Relaxed structures: Hf2Ta3Si4

In Hf2Ta3Si4, every Hf atom was replaced by Ti or V. Each began in the structure of Hf2Ta3Si4, and the atoms and the lattice relaxed within its symmetry.

Hf2Ta3Si4 (P21/c), relaxed in PBEsol:
{"group": "P2_1/c", "cell": {"a": 6.798, "b": 6.793, "c": 6.631, "beta": 109.43}, "sites": [["Hf", "4e", 0.3135, 0.6696, 0.9409], ["Si", "4e", 0.0127, 0.6272, 0.1307], ["Si", "4e", 0.4237, 0.0331, 0.1451], ["Ta", "2a", 0, 0, 0], ["Ta", "4e", 0.2494, 0.1776, 0.7542]]}

Hf2Ta3Si4 (P21/c), relaxed in r2SCAN+SOC:
{"group": "P2_1/c", "cell": {"a": 6.821, "b": 6.814, "c": 6.656, "beta": 109.35}, "sites": [["Hf", "4e", 0.3126, 0.67, 0.94], ["Si", "4e", 0.0115, 0.6265, 0.1298], ["Si", "4e", 0.424, 0.0335, 0.1446], ["Ta", "2a", 0, 0, 0], ["Ta", "4e", 0.2494, 0.1774, 0.7541]]}

Ti2Ta3Si4 (P21/c), relaxed in PBEsol:
{"group": "P2_1/c", "cell": {"a": 6.706, "b": 6.731, "c": 6.502, "beta": 109.4}, "sites": [["Si", "4e", 0.0243, 0.6295, 0.132], ["Si", "4e", 0.4252, 0.0272, 0.1502], ["Ta", "2a", 0, 0, 0], ["Ta", "4e", 0.249, 0.182, 0.7561], ["Ti", "4e", 0.3169, 0.6699, 0.9438]]}

Ti2Ta3Si4 (P21/c), relaxed in r2SCAN+SOC:
{"group": "P2_1/c", "cell": {"a": 6.73, "b": 6.752, "c": 6.535, "beta": 109.32}, "sites": [["Si", "4e", 0.0218, 0.6285, 0.1311], ["Si", "4e", 0.4252, 0.0278, 0.1491], ["Ta", "2a", 0, 0, 0], ["Ta", "4e", 0.2492, 0.1814, 0.7557], ["Ti", "4e", 0.3159, 0.6701, 0.9432]]}

V2Ta3Si4 (P21/c), relaxed in PBEsol:
{"group": "P2_1/c", "cell": {"a": 6.496, "b": 6.53, "c": 6.462, "beta": 110.25}, "sites": [["Si", "4e", 0.0062, 0.6278, 0.1291], ["Si", "4e", 0.4295, 0.0414, 0.1498], ["Ta", "2a", 0, 0, 0], ["Ta", "4e", 0.3126, 0.6693, 0.9445], ["V", "4e", 0.2498, 0.1738, 0.7565]]}

V2Ta3Si4 (P21/c), relaxed in r2SCAN+SOC:
{"group": "P2_1/c", "cell": {"a": 6.512, "b": 6.555, "c": 6.478, "beta": 110.14}, "sites": [["Si", "4e", 0.0054, 0.6272, 0.1283], ["Si", "4e", 0.43, 0.0418, 0.1495], ["Ta", "2a", 0, 0, 0], ["Ta", "4e", 0.3115, 0.6701, 0.9425], ["V", "4e", 0.2499, 0.174, 0.7561]]}

Ti2Ta3Si4 (P21/c), held on the lattice of Hf2Ta3Si4, relaxed in r2SCAN:
{"group": "P2_1/c", "cell": {"a": 6.825, "b": 6.818, "c": 6.66, "beta": 109.37}, "sites": [["Si", "4e", 0.0194, 0.6281, 0.1308], ["Si", "4e", 0.424, 0.0276, 0.1484], ["Ta", "2a", 0, 0, 0], ["Ta", "4e", 0.2489, 0.1805, 0.7556], ["Ti", "4e", 0.3142, 0.6705, 0.944]]}

Ti2Ta3Si4 (P21/c), held on the lattice of Hf2Ta3Si4, relaxed in PBEsol:
{"group": "P2_1/c", "cell": {"a": 6.798, "b": 6.793, "c": 6.631, "beta": 109.43}, "sites": [["Si", "4e", 0.0218, 0.6292, 0.1318], ["Si", "4e", 0.4238, 0.027, 0.1494], ["Ta", "2a", 0, 0, 0], ["Ta", "4e", 0.2487, 0.181, 0.7559], ["Ti", "4e", 0.3153, 0.6702, 0.9446]]}

Ti2Ta3Si4 (P21/c), held on the lattice of Hf2Ta3Si4, relaxed in r2SCAN+SOC:
{"group": "P2_1/c", "cell": {"a": 6.821, "b": 6.814, "c": 6.656, "beta": 109.35}, "sites": [["Si", "4e", 0.0194, 0.6281, 0.1308], ["Si", "4e", 0.4241, 0.0277, 0.1484], ["Ta", "2a", 0, 0, 0], ["Ta", "4e", 0.2489, 0.1805, 0.7556], ["Ti", "4e", 0.3144, 0.6705, 0.944]]}
